Relaxed structures: ScPt3

The amount of Li in ScPt3 was varied, by putting it in place of one Pt atom in cells of 32, 16 and 8 atoms. In each cell the atoms and the lattice relaxed.

Li substituting for Pt in ScPt3 (Pm-3m), 4.17% Li, relaxed in PBE (VASP):
{"group": "P4/mmm", "cell": {"a": 8.005, "c": 8.004}, "sites": [["Li", "1a", 0, 0, 0], ["Pt", "1b", 0, 0, 0.5], ["Pt", "1c", 0.5, 0.5, 0], ["Pt", "1d", 0.5, 0.5, 0.5], ["Pt", "2e", 0, 0.5, 0.5], ["Pt", "2f", 0, 0.5, 0], ["Pt", "8s", 0, 0.2469, 0.245], ["Pt", "8t", 0.2487, 0.5, 0.2511], ["Sc", "4j", 0.2524, 0.2524, 0], ["Sc", "4k", 0.2486, 0.2486, 0.5]]}

Li substituting for Pt in ScPt3 (Pm-3m), 4.17% Li, relaxed in r2SCAN (VASP):
{"group": "P4/mmm", "cell": {"a": 7.959, "c": 7.963}, "sites": [["Li", "1a", 0, 0, 0], ["Pt", "1b", 0, 0, 0.5], ["Pt", "1c", 0.5, 0.5, 0], ["Pt", "1d", 0.5, 0.5, 0.5], ["Pt", "2e", 0, 0.5, 0.5], ["Pt", "2f", 0, 0.5, 0], ["Pt", "8s", 0, 0.2467, 0.2447], ["Pt", "8t", 0.2486, 0.5, 0.2513], ["Sc", "4j", 0.2526, 0.2526, 0], ["Sc", "4k", 0.2483, 0.2483, 0.5]]}

Li substituting for Pt in ScPt3 (Pm-3m), 8.33% Li, relaxed in PBE (VASP):
{"group": "I4/mmm", "cell": {"a": 8.009, "c": 7.976}, "sites": [["Li", "2b", 0, 0, 0.5], ["Pt", "2a", 0, 0, 0], ["Pt", "4c", 0, 0.5, 0], ["Pt", "16n", 0, 0.2481, 0.2556], ["Sc", "8h", 0.2462, 0.2462, 0]]}

Li substituting for Pt in ScPt3 (Pm-3m), 8.33% Li, relaxed in r2SCAN (VASP):
{"group": "I4/mmm", "cell": {"a": 7.961, "c": 7.941}, "sites": [["Li", "2b", 0, 0, 0.5], ["Pt", "2a", 0, 0, 0], ["Pt", "4c", 0, 0.5, 0], ["Pt", "16n", 0, 0.2481, 0.2559], ["Sc", "8h", 0.2461, 0.2461, 0]]}

Li substituting for Pt in ScPt3 (Pm-3m), 16.7% Li, relaxed in PBE (VASP):
{"group": "I4/mmm", "cell": {"a": 5.716, "c": 7.766}, "sites": [["Li", "2a", 0, 0, 0], ["Pt", "2b", 0, 0, 0.5], ["Pt", "8f", 0.25, 0.25, 0.25], ["Sc", "4c", 0, 0.5, 0]]}

Li substituting for Pt in ScPt3 (Pm-3m), 16.7% Li, relaxed in r2SCAN (VASP):
{"group": "I4/mmm", "cell": {"a": 5.685, "c": 7.721}, "sites": [["Li", "2a", 0, 0, 0], ["Pt", "2b", 0, 0, 0.5], ["Pt", "8f", 0.25, 0.25, 0.25], ["Sc", "4c", 0, 0.5, 0]]}
